Relaxed structures: TaMoS3Te

In TaMoS3Te, every Mo atom was replaced by Ti, Sn, W or Re. Each began in the structure of TaMoS3Te, and the atoms and the lattice relaxed within its symmetry.

TaSnS3Te (P3m1), unstable to distortion according to a learned potential, relaxed in PBE+D3(BJ) (VASP):
{"group": "P3m1", "cell": {"a": 3.528, "c": 12.253}, "sites": [["S", "1b", "1/3", "2/3", 0.613], ["S", "1c", "2/3", "1/3", 0.1252], ["S", "1c", "2/3", "1/3", 0.3906], ["Sn", "1b", "1/3", "2/3", 0.2584], ["Ta", "1c", "2/3", "1/3", 0.7272], ["Te", "1b", "1/3", "2/3", 0.8856]]}

TaWS3Te (P3m1), relaxed in PBE+D3(BJ) (VASP):
{"group": "P3m1", "cell": {"a": 3.225, "c": 12.762}, "sites": [["S", "1b", "1/3", "2/3", 0.6028], ["S", "1c", "2/3", "1/3", 0.1367], ["S", "1c", "2/3", "1/3", 0.3796], ["Ta", "1c", "2/3", "1/3", 0.7251], ["Te", "1b", "1/3", "2/3", 0.8976], ["W", "1b", "1/3", "2/3", 0.2582]]}

TaReS3Te (P3m1), unstable to distortion according to a learned potential, relaxed in PBE+D3(BJ) (VASP):
{"group": "P3m1", "cell": {"a": 3.353, "c": 12.172}, "sites": [["Re", "1b", "1/3", "2/3", 0.2569], ["S", "1b", "1/3", "2/3", 0.6071], ["S", "1c", "2/3", "1/3", 0.1391], ["S", "1c", "2/3", "1/3", 0.3742], ["Ta", "1c", "2/3", "1/3", 0.7293], ["Te", "1b", "1/3", "2/3", 0.8934]]}

TaTiS3Te (P3m1), held on the lattice of TaMoS3Te, relaxed in PBE+D3(BJ) (VASP):
{"group": "P3m1", "cell": {"a": 3.225, "c": 12.689}, "sites": [["S", "1b", "1/3", "2/3", 0.6031], ["S", "1c", "2/3", "1/3", 0.1359], ["S", "1c", "2/3", "1/3", 0.3762], ["Ta", "1c", "2/3", "1/3", 0.7256], ["Te", "1b", "1/3", "2/3", 0.902], ["Ti", "1b", "1/3", "2/3", 0.2573]]}
